Co2AgCu4 (R-3m)

This crystal was derived from Co2NiCu4 (R-3m; itself made from Cu by substitution) by replacing Ni by Ir, then replacing Ir by Ag.

VASP relaxed the cell in PBE, with PBE PAW potentials (Co, Cu, Ag), a 500 eV cutoff, Gaussian smearing of 0.1 eV. A copy was also relaxed with the machine-learned potential SevenNet-0.

Computing times, on virtual CPUs of a shared server
Method | k-points | One run
PBE (VASP) | 16×16×16 | 4.4 min on 16 CPUs
SevenNet-0 | n/a | under 1 s on 1 CPU
One run is the wall time to compute the 7-atom cell from scratch, at fixed geometry with those k-points, plus any analysis of its bands, orbitals and charges, which differs between methods.

The density of states is a broadened average over interpolated bands, and can be 20% or more from the value at the Fermi level itself. The spins were started parallel, and another order may lie lower.

data_Co2AgCu4
_symmetry_space_group_name_H-M 'R-3m'
_symmetry_Int_Tables_number 166
_cell_length_a 2.62
_cell_length_b 2.62
_cell_length_c 44.538
_cell_angle_alpha 90
_cell_angle_beta 90
_cell_angle_gamma 120
loop_
_atom_site_label
_atom_site_fract_x
_atom_site_fract_y
_atom_site_fract_z
Co1 0 0 0.3545
Ag1 0 0 0.5
Cu1 0 0 0.0678
Cu2 0 0 0.2194

Property | Method and value
Formation energy (eV/atom) | PBE gives 0.119, SevenNet-0 gives 0.136
Spin moment per atom (μB) | PBE gives 0.48
Volume per atom (Å³) | PBE gives 12.60, SevenNet-0 gives 12.54
Bulk modulus (GPa) | SevenNet-0 gives 124
Density of states at E_F (states/eV per atom) | PBE gives 0.49

It has no band gap in PBE, and the states at the Fermi level are mainly Co d and Cu d.

At 0 K, SevenNet-0 finds no imaginary vibration at the zone centre. In PBE it is unstable against its elements.